Computed properties of Cu2In5 (C2/m)

The starting structure is that of In (I4/mmm), with 2/7 of the In replaced by Cu in one ordered arrangement.

How was it computed?
Our DFT code relaxed the cell in PBEsol, with our DFT code's soft PAW datasets, plane waves to 420 eV, Gaussian smearing of 0.1 eV. A copy was also relaxed with the hybrid HSE06 (our DFT code) and the machine-learned potential SevenNet-0.

Computing times, on virtual CPUs of a shared AMD EPYC server
Method | k-points | One run
PBEsol (our DFT code) | 13×13×2 | 69 s on 1 CPU
r2SCAN (VASP) | 13×13×2 | not given
OFR2 (VASP) | 13×13×2 | not given
HSE06 (our DFT code) | 11×11×2 | 88 s on 6 CPUs
SevenNet-0 | n/a | under 1 s on 1 CPU
One run is the wall time to compute the 7-atom cell from scratch, at fixed geometry with those k-points, plus any analysis of its bands, orbitals and charges, which differs between methods.

A machine-learned potential finds that this structure, once disturbed, distorts and gains at least 10 meV per atom. HSE06 tends to make a metal's bands too wide and its moments too large, so a GGA is often nearer to measurement. The density of states is a broadened average over interpolated bands, and can be 20% or more from the value at the Fermi level itself.

Where are the atoms?
The crystal is monoclinic (C2/m). Its primitive cell in POSCAR format:
Cu2In5
1.0
2.7935 -1.6696 -0.0009
2.7935 1.6696 -0.0009
-2.6124 0 15.7549
Cu In
2 5
Direct
0.72 0.72 0.1237
0.28 0.28 0.8763
0.8545 0.8545 0.5854
0.1455 0.1455 0.4146
0.4381 0.4381 0.2461
0 0 0
0.5619 0.5619 0.7539

What does the calculation predict?
Method | Formation energy (eV/atom) | Volume per atom (Å³) | Density of states at E_F (states/eV per atom) | Highest phonon at Γ (cm⁻¹)
PBEsol | 0.115 | 20.99 | 0.41 | 184
HSE06 | 0.075 | 21.94 | 0.33 | n/a
SevenNet-0 | 0.091 | 22.28 | n/a | 172

It has no band gap in PBEsol. It has none in HSE06 either.

What is known of its stability?
At 0 K, PBEsol finds almost no stiffness against one strain. In PBEsol it is unstable against its elements.